Crystal record: ZrIrNiAl (F-43m)

The starting structure is a calculated one from the Alexandria database (agm002327039).

How was it computed?
Structure relaxed by r2SCAN in the program VASP. Relaxed separately: PBEsol (VASP) and the machine-learned potential PET-OMat-S.

Computing times, on virtual CPUs of a shared Intel Xeon server
Method | k-points | One run
r2SCAN (VASP) | 11×11×11 | not given
r2SCAN (GPAW) | 11×11×11 | 68 s on 8 CPUs
PBEsol (VASP) | 11×11×11 | not given
PET-OMat-S | n/a | under 1 s on 1 CPU
PBEsol+DMFT (w2dynamics) | 10×10×10 | not given
One run is the wall time to compute the 4-atom cell from scratch, at fixed geometry with those k-points, plus any analysis of its bands, orbitals and charges, which differs between methods. DMFT's k-points and times are for primitive cells, which can have fewer atoms, and one run covers its bands and all the iterations of its loop.

The properties listed below are for a state with no moment on Ni. The Fermi velocity is from interpolated bands, which at times puts it 10 to 20% too low. The density of states is a broadened average over interpolated bands, and can be 20% or more from the value at the Fermi level itself.

Where are the atoms?
The crystal is cubic (F-43m). Its primitive cell in fractional coordinates:
a, b, c = 4.406, 4.406, 4.406 Å; α, β, γ = 60°, 60°, 60°
Al 0.5 0.5 0.5
Ni 0.75 0.75 0.75
Zr 0 0 0
Ir 0.25 0.25 0.25

What is known of its stability?
At 0 K, PBEsol finds no imaginary vibration at the zone centre.

What does the calculation predict?
Property | r2SCAN | PBEsol | PET-OMat-S
Formation energy (eV/atom) | −0.823 | −0.760 | −0.752
Volume per atom (Å³) | 15.12 | 14.91 | 15.36
Bulk modulus (GPa) | n/a | 195 | 178
Density of states at E_F (states/eV per atom) | 0.62 | 0.65 | n/a
Shear modulus (GPa) | n/a | 41 | 28
Debye temperature from elasticity (K) | n/a | 273 | 229
Highest phonon at Γ (cm⁻¹) | n/a | 280 | 266
Mean Fermi velocity (10⁵ m/s) | 4.2 | 4.0 | n/a

It has no band gap in r2SCAN, and the states at the Fermi level are mainly Ni d and Ir d. Dynamical mean-field theory (PBEsol+DMFT in w2dynamics; U = 8.5 eV and J = 0.93 eV on Ni d) describes the paramagnet at 600 K. Such results depend on U and J. The paramagnet is a Fermi liquid. It has a mass enhancement of 1.2 and no large unscreened d moment.